Relaxed structures: InBN2

Hydrostatic pressure was applied to InBN2. The atoms and the lattice relaxed at each pressure.

InBN2 (R32), at 4 GPa, relaxed in rev-vdW-DF2 (Quantum ESPRESSO):
{"group": "R32", "cell": {"a": 5.097, "c": 19.249}, "sites": [["B", "3a", 0, 0, 0], ["B", "6c", 0, 0, 0.1633], ["In", "3b", 0, 0, 0.5], ["In", "6c", 0, 0, 0.2946], ["N", "9d", 0, 0.7227, 0], ["N", "9e", 0, 0.4146, 0.5]]}

InBN2 (R32), at 8 GPa, relaxed in rev-vdW-DF2 (Quantum ESPRESSO):
{"group": "R32", "cell": {"a": 5.077, "c": 18.525}, "sites": [["B", "3a", 0, 0, 0], ["B", "6c", 0, 0, 0.1616], ["In", "3b", 0, 0, 0.5], ["In", "6c", 0, 0, 0.2937], ["N", "9d", 0, 0.7226, 0], ["N", "9e", 0, 0.4147, 0.5]]}

InBN2 (R32), at 12 GPa, relaxed in rev-vdW-DF2 (Quantum ESPRESSO):
{"group": "R32", "cell": {"a": 5.06, "c": 17.957}, "sites": [["B", "3a", 0, 0, 0], ["B", "6c", 0, 0, 0.1598], ["In", "3b", 0, 0, 0.5], ["In", "6c", 0, 0, 0.2932], ["N", "9d", 0, 0.7227, 0], ["N", "9e", 0, 0.4147, 0.5]]}
